Relaxed structures: Mg2Sc

In Mg2Sc, one Mg atom in 16 was replaced by Li, Ag or Cd. All runs used one cell of 24 atoms, in which the atoms and the lattice relaxed.

Li substituting for Mg in Mg2Sc (P63/mmc), 1 in 16, relaxed in r2SCAN (VASP):
{"group": "P3m1", "cell": {"a": 6.461, "c": 15.663}, "sites": [["Li", "1a", 0, 0, 0.4188], ["Mg", "1a", 0, 0, 0.0829], ["Mg", "1b", "1/3", "2/3", 0.5832], ["Mg", "1b", "1/3", "2/3", 0.9175], ["Mg", "3d", 0.0002, 0.5001, 0.0827], ["Mg", "3d", 0.0016, 0.5008, 0.4167], ["Mg", "3d", 0.3328, 0.1664, 0.9173], ["Mg", "3d", 0.3337, 0.1669, 0.583], ["Sc", "1a", 0, 0, 0.7497], ["Sc", "1b", "1/3", "2/3", 0.2495], ["Sc", "3d", 0.3346, 0.1673, 0.2491], ["Sc", "3d", 0.5, 0, 0.7507]]}

Li substituting for Mg in Mg2Sc (P63/mmc), 1 in 16, relaxed in PBEsol (VASP):
{"group": "P3m1", "cell": {"a": 6.371, "c": 15.696}, "sites": [["Li", "1a", 0, 0, 0.4187], ["Mg", "1a", 0, 0, 0.0835], ["Mg", "1b", "1/3", "2/3", 0.5836], ["Mg", "1b", "1/3", "2/3", 0.9169], ["Mg", "3d", 0.0002, 0.5001, 0.0834], ["Mg", "3d", 0.0013, 0.5007, 0.4164], ["Mg", "3d", 0.3328, 0.1664, 0.9167], ["Mg", "3d", 0.3336, 0.1668, 0.5831], ["Sc", "1a", 0, 0, 0.7493], ["Sc", "1b", "1/3", "2/3", 0.2499], ["Sc", "3d", 0.3347, 0.1674, 0.2495], ["Sc", "3d", 0.5, 0, 0.7504]]}

Ag substituting for Mg in Mg2Sc (P63/mmc), 1 in 16, relaxed in r2SCAN (VASP):
{"group": "P3m1", "cell": {"a": 6.449, "c": 15.507}, "sites": [["Ag", "1a", 0, 0, 0.4133], ["Mg", "1a", 0, 0, 0.0858], ["Mg", "1b", "1/3", "2/3", 0.5835], ["Mg", "1b", "1/3", "2/3", 0.9174], ["Mg", "3d", 0.0051, 0.5025, 0.4178], ["Mg", "3d", 0.3285, 0.1643, 0.5785], ["Mg", "3d", 0.3331, 0.1665, 0.9173], ["Mg", "3d", 0.5011, 0.0023, 0.084], ["Sc", "1a", 0, 0, 0.7481], ["Sc", "1b", "1/3", "2/3", 0.2482], ["Sc", "3d", 0.3323, 0.1661, 0.2551], ["Sc", "3d", 0.5002, 0.0004, 0.7485]]}

Ag substituting for Mg in Mg2Sc (P63/mmc), 1 in 16, relaxed in PBEsol (VASP):
{"group": "P3m1", "cell": {"a": 6.353, "c": 15.565}, "sites": [["Ag", "1a", 0, 0, 0.4137], ["Mg", "1a", 0, 0, 0.0863], ["Mg", "1b", "1/3", "2/3", 0.5839], ["Mg", "1b", "1/3", "2/3", 0.9167], ["Mg", "3d", 0.0043, 0.5022, 0.4174], ["Mg", "3d", 0.329, 0.1645, 0.5787], ["Mg", "3d", 0.333, 0.1665, 0.9168], ["Mg", "3d", 0.5009, 0.0019, 0.0846], ["Sc", "1a", 0, 0, 0.7478], ["Sc", "1b", "1/3", "2/3", 0.2485], ["Sc", "3d", 0.332, 0.166, 0.2551], ["Sc", "3d", 0.5002, 0.0004, 0.7484]]}

Cd substituting for Mg in Mg2Sc (P63/mmc), 1 in 16, relaxed in r2SCAN (VASP):
{"group": "P3m1", "cell": {"a": 6.481, "c": 15.522}, "sites": [["Cd", "1a", 0, 0, 0.4157], ["Mg", "1a", 0, 0, 0.0845], ["Mg", "1b", "1/3", "2/3", 0.5831], ["Mg", "1b", "1/3", "2/3", 0.9171], ["Mg", "3d", 0.0032, 0.5016, 0.4176], ["Mg", "3d", 0.3311, 0.1656, 0.5807], ["Mg", "3d", 0.3336, 0.1668, 0.9172], ["Mg", "3d", 0.5008, 0.0015, 0.0834], ["Sc", "1a", 0, 0, 0.7497], ["Sc", "1b", "1/3", "2/3", 0.2486], ["Sc", "3d", 0.333, 0.1665, 0.2526], ["Sc", "3d", 0.5001, 0.0003, 0.7489]]}

Cd substituting for Mg in Mg2Sc (P63/mmc), 1 in 16, relaxed in PBEsol (VASP):
{"group": "P3m1", "cell": {"a": 6.391, "c": 15.562}, "sites": [["Cd", "1a", 0, 0, 0.4153], ["Mg", "1a", 0, 0, 0.085], ["Mg", "1b", "1/3", "2/3", 0.5836], ["Mg", "1b", "1/3", "2/3", 0.9165], ["Mg", "3d", 0.0028, 0.5014, 0.4172], ["Mg", "3d", 0.3311, 0.1655, 0.581], ["Mg", "3d", 0.3336, 0.1668, 0.9167], ["Mg", "3d", 0.5007, 0.0013, 0.0839], ["Sc", "1a", 0, 0, 0.7496], ["Sc", "1b", "1/3", "2/3", 0.2488], ["Sc", "3d", 0.3326, 0.1663, 0.2528], ["Sc", "3d", 0.5001, 0.0002, 0.7488]]}
